NbNBr (P-3m1)

This crystal was built from TaPBr (P-3m1; itself made from TaSe2 by substitution) by replacing P by N, then replacing Ta by Nb.

Method
VASP relaxed the cell in PBE+D3(BJ), with PBE PAW potentials (N, Br, Nb_sv), a 520 eV cutoff, Gaussian smearing of 0.1 eV. A copy was also relaxed with LDA (Quantum ESPRESSO).

Computing times, on virtual CPUs of a shared server
Method | k-points | One run
PBE+D3(BJ) (VASP) | 12×12×2 | not given
LDA (Quantum ESPRESSO) | 12×12×2 | 2 min on 8 CPUs
r2SCAN (Quantum ESPRESSO) | 12×12×2 | 6.2 min on 16 CPUs
One run is the wall time to compute the 12-atom cell from scratch, at fixed geometry with those k-points, plus any analysis of its bands, orbitals and charges, which differs between methods.

A machine-learned potential finds that this structure, once disturbed, distorts and gains at least 7 meV per atom. The density of states is a broadened average over interpolated bands, and can be 20% or more from the value at the Fermi level itself. The formation energy's elemental references include the Br2 molecule.

Structure
The crystal is trigonal (P-3m1). Its primitive cell in extended XYZ format, in Å:
12
Lattice="1.6084 -2.7858 0 1.6084 2.7858 0 0 0 23.1063" pbc="T T T"
N 1.608 0.929 0.986
N 1.608 -0.929 22.12
N 1.608 -0.929 3.509
N 1.608 0.929 19.597
Br 1.608 -0.929 13.452
Br 1.608 0.929 9.654
Br 1.608 0.929 16.722
Br 1.608 -0.929 6.384
Nb 0 0 0
Nb 0 0 11.553
Nb 0 0 4.322
Nb 0 0 18.784

Properties
Property | Method and value
Formation energy (eV/atom) | PBE+D3(BJ) gives −0.557, LDA gives −0.790
Volume per atom (Å³) | PBE+D3(BJ) gives 17.26, LDA gives 16.79
Density of states within 0.4 eV of E_F (states/eV per atom) | PBE+D3(BJ) gives 0.58, LDA gives 0.56

It has no band gap in PBE+D3(BJ), and the states at the Fermi level are mainly Nb d and N p.